Relaxed structures: RuAs2

Films of RuAs2 with (010) faces were cut to different thicknesses. Each has the bulk's composition, and bare surfaces. The in-plane lattice was held at the bulk's, and all atoms relaxed.

The (010) surface of RuAs2 (Pnnm), 6.2 Å film, relaxed in PBEsol:
6
Lattice="2.9657 0 0 0 5.4263 0 0 0 17.7485" pbc="T T F"
As 1.483 3.686 6.476
Ru 0 5.378 7.448
As 1.483 1.789 8.129
As 0 4.502 9.62
Ru 1.483 2.664 10.3
As 0 0.973 11.272

The (010) surface of RuAs2 (Pnnm), 6.2 Å film, relaxed in r2SCAN:
6
Lattice="3.0011 0 0 0 5.4349 0 0 0 17.7485" pbc="T T F"
As 1.501 3.686 6.475
Ru 0 5.387 7.452
As 1.501 1.797 8.113
As 0 4.514 9.636
Ru 1.501 2.67 10.297
As 0 0.968 11.274

The (010) surface of RuAs2 (Pnnm), 9.3 Å film, relaxed in PBEsol:
9
Lattice="2.9657 0 0 0 5.4263 0 0 0 20.832" pbc="T T F"
As 1.483 3.673 6.441
Ru 0 5.374 7.463
As 1.483 1.808 8.129
As 0 4.48 9.59
Ru 1.483 2.713 10.416
As 0 0.947 11.242
As 1.483 3.618 12.703
Ru 0 0.052 13.369
As 1.483 1.753 14.391

The (010) surface of RuAs2 (Pnnm), 9.3 Å film, relaxed in r2SCAN:
9
Lattice="3.0011 0 0 0 5.4349 0 0 0 20.832" pbc="T T F"
As 1.501 3.664 6.437
Ru 0 5.372 7.451
As 1.501 1.801 8.111
As 0 4.485 9.595
Ru 1.501 2.717 10.416
As 0 0.949 11.237
As 1.501 3.634 12.721
Ru 0 0.063 13.38
As 1.501 1.771 14.395

The (010) surface of RuAs2 (Pnnm), 12.3 Å film, relaxed in PBEsol:
12
Lattice="2.9657 0 0 0 5.4263 0 0 0 23.9154" pbc="T T F"
As 1.483 3.664 6.457
Ru 0 5.373 7.456
As 1.483 1.805 8.142
As 0 4.495 9.589
Ru 1.483 2.713 10.429
As 0 0.943 11.242
As 1.483 3.656 12.673
Ru 0 5.426 13.487
As 1.483 1.782 14.326
As 0 4.518 15.774
Ru 1.483 2.66 16.46
As 0 0.951 17.459

The (010) surface of RuAs2 (Pnnm), 12.3 Å film, relaxed in r2SCAN:
12
Lattice="3.0011 0 0 0 5.4349 0 0 0 23.9154" pbc="T T F"
As 1.501 3.663 6.438
Ru 0 5.376 7.438
As 1.501 1.804 8.111
As 0 4.507 9.587
Ru 1.501 2.722 10.418
As 0 0.951 11.228
As 1.501 3.668 12.687
Ru 0 0.005 13.497
As 1.501 1.79 14.328
As 0 4.521 15.805
Ru 1.501 2.658 16.478
As 0 0.945 17.478

The (010) surface of RuAs2 (Pnnm), 15.4 Å film, relaxed in PBEsol:
15
Lattice="2.9657 0 0 0 5.4263 0 0 0 26.9989" pbc="T T F"
As 1.483 3.663 6.456
Ru 0 5.372 7.458
As 1.483 1.802 8.141
As 0 4.5 9.594
Ru 1.483 2.718 10.422
As 0 0.948 11.253
As 1.483 3.639 12.672
Ru 0 0 13.499
As 1.483 1.788 14.326
As 0 4.478 15.745
Ru 1.483 2.709 16.577
As 0 0.926 17.405
As 1.483 3.624 18.858
Ru 0 0.054 19.541
As 1.483 1.763 20.542

The (010) surface of RuAs2 (Pnnm), 15.4 Å film, relaxed in r2SCAN:
15
Lattice="3.0011 0 0 0 5.4349 0 0 0 26.9989" pbc="T T F"
As 1.501 3.657 6.427
Ru 0 5.37 7.431
As 1.501 1.797 8.101
As 0 4.505 9.582
Ru 1.501 2.721 10.404
As 0 0.948 11.228
As 1.501 3.646 12.677
Ru 0 0 13.499
As 1.501 1.789 14.321
As 0 4.486 15.771
Ru 1.501 2.714 16.595
As 0 0.93 17.417
As 1.501 3.638 18.898
Ru 0 0.065 19.568
As 1.501 1.778 20.572
